Relaxed structures: Sc3InN

In Sc3InN, every Sc atom was replaced by Co, Ni, Y or Er. Each began in the structure of Sc3InN, and the atoms and the lattice relaxed within its symmetry.

Sc3InN (Pm-3m), relaxed in AM05+U (VASP):
{"group": "Pm-3m", "cell": {"a": 4.422}, "sites": [["In", "1a", 0, 0, 0], ["N", "1b", 0.5, 0.5, 0.5], ["Sc", "3c", 0, 0.5, 0.5]]}

Sc3InN (Pm-3m), relaxed in rMS-RPBEl (VASP):
{"group": "Pm-3m", "cell": {"a": 4.491}, "sites": [["In", "1a", 0, 0, 0], ["N", "1b", 0.5, 0.5, 0.5], ["Sc", "3c", 0, 0.5, 0.5]]}

Co3InN (Pm-3m), spin-polarized, relaxed in AM05+U (VASP):
{"group": "Pm-3m", "cell": {"a": 3.783}, "sites": [["Co", "3c", 0, 0.5, 0.5], ["In", "1a", 0, 0, 0], ["N", "1b", 0.5, 0.5, 0.5]]}

Co3InN (Pm-3m), spin-polarized, relaxed in rMS-RPBEl (VASP) (doubtful):
{"group": "Pm-3m", "cell": {"a": 3.829}, "sites": [["Co", "3c", 0, 0.5, 0.5], ["In", "1a", 0, 0, 0], ["N", "1b", 0.5, 0.5, 0.5]]}

Ni3InN (Pm-3m), relaxed in AM05+U (VASP):
{"group": "Pm-3m", "cell": {"a": 3.815}, "sites": [["In", "1a", 0, 0, 0], ["N", "1b", 0.5, 0.5, 0.5], ["Ni", "3c", 0, 0.5, 0.5]]}

Ni3InN (Pm-3m), relaxed in rMS-RPBEl (VASP):
{"group": "Pm-3m", "cell": {"a": 3.852}, "sites": [["In", "1a", 0, 0, 0], ["N", "1b", 0.5, 0.5, 0.5], ["Ni", "3c", 0, 0.5, 0.5]]}

Y3InN (Pm-3m), relaxed in AM05+U (VASP):
{"group": "Pm-3m", "cell": {"a": 4.763}, "sites": [["In", "1a", 0, 0, 0], ["N", "1b", 0.5, 0.5, 0.5], ["Y", "3c", 0, 0.5, 0.5]]}

Y3InN (Pm-3m), relaxed in rMS-RPBEl (VASP):
{"group": "Pm-3m", "cell": {"a": 4.828}, "sites": [["In", "1a", 0, 0, 0], ["N", "1b", 0.5, 0.5, 0.5], ["Y", "3c", 0, 0.5, 0.5]]}

Er3InN (Pm-3m), spin-polarized, relaxed in rMS-RPBEl (VASP):
{"group": "Pm-3m", "cell": {"a": 4.812}, "sites": [["Er", "3c", 0, 0.5, 0.5], ["In", "1a", 0, 0, 0], ["N", "1b", 0.5, 0.5, 0.5]]}

Er3InN (Pm-3m), spin-polarized, relaxed in HSE06 (our DFT code):
{"group": "Pm-3m", "cell": {"a": 4.754}, "sites": [["Er", "3c", 0, 0.5, 0.5], ["In", "1a", 0, 0, 0], ["N", "1b", 0.5, 0.5, 0.5]]}

Y3InN (Pm-3m), held on the lattice of Sc3InN, relaxed in PBEsol (our DFT code):
{"group": "Pm-3m", "cell": {"a": 4.416}, "sites": [["In", "1a", 0, 0, 0], ["N", "1b", 0.5, 0.5, 0.5], ["Y", "3c", 0, 0.5, 0.5]]}

Y3InN (Pm-3m), held on the lattice of Sc3InN, relaxed in AM05+U (VASP):
{"group": "Pm-3m", "cell": {"a": 4.422}, "sites": [["In", "1a", 0, 0, 0], ["N", "1b", 0.5, 0.5, 0.5], ["Y", "3c", 0, 0.5, 0.5]]}

Y3InN (Pm-3m), held on the lattice of Sc3InN, relaxed in r2SCAN (our DFT code):
{"group": "Pm-3m", "cell": {"a": 4.455}, "sites": [["In", "1a", 0, 0, 0], ["N", "1b", 0.5, 0.5, 0.5], ["Y", "3c", 0, 0.5, 0.5]]}

Y3InN (Pm-3m), held on the lattice of Sc3InN, relaxed in rMS-RPBEl (VASP):
{"group": "Pm-3m", "cell": {"a": 4.491}, "sites": [["In", "1a", 0, 0, 0], ["N", "1b", 0.5, 0.5, 0.5], ["Y", "3c", 0, 0.5, 0.5]]}

Y3InN (Pm-3m), held on the lattice of Sc3InN, relaxed in HSE06 (our DFT code):
{"group": "Pm-3m", "cell": {"a": 4.449}, "sites": [["In", "1a", 0, 0, 0], ["N", "1b", 0.5, 0.5, 0.5], ["Y", "3c", 0, 0.5, 0.5]]}
